Crystal record: HfTiW2Mo2 (Imm2)

This crystal was derived from HfZrW2Mo2 (Imm2; itself made from ZrW2 by substitution) by replacing Zr by Ti.

The geometry is from PBEsol (VASP, 450 eV cutoff) under symmetry constraints. Single-point runs followed with LAK (VASP). Values from the machine-learned potential PET-MAD-S 1.6 follow a separate relaxation.

Computing times, on virtual CPUs of a shared server
Method | k-points | One run
PBEsol (VASP) | 10×10×10 | 4.9 min on 2 CPUs
LAK (VASP) | 10×10×10 | 6.1 min on 6 CPUs
PET-MAD-S 1.6 | n/a | under 1 s on 1 CPU
One run is the wall time to compute the 6-atom cell from scratch, at fixed geometry with those k-points, plus any analysis of its bands, orbitals and charges, which differs between methods.

The density of states is a broadened average over interpolated bands, and can be 20% or more from the value at the Fermi level itself.

The crystal is orthorhombic (Imm2). Its primitive cell in POSCAR format:
HfTiW2Mo2
1.0
-2.6496 2.616 3.7235
2.6496 -2.616 3.7235
2.6496 2.616 -3.7235
Ti Mo Hf W
1 2 1 2
Direct
0.2499 0.7499 0.5
0.625 0.3751 0.2499
0.1253 0.3751 0.7501
0.9999 0.9999 0
0.625 0.8748 0.2498
0.625 0.3752 0.7502

Formation energy (eV/atom): PBEsol gives −0.062, PET-MAD-S 1.6 gives −0.083
Volume per atom (Å³): PBEsol gives 17.21, PET-MAD-S 1.6 gives 17.50
Bulk modulus (GPa): PET-MAD-S 1.6 gives 176
Density of states at E_F (states/eV per atom): PBEsol gives 0.49, LAK gives 0.41

It has no band gap in PBEsol.

At 0 K, PET-MAD-S 1.6 finds no imaginary vibration in a supercell of 48 atoms.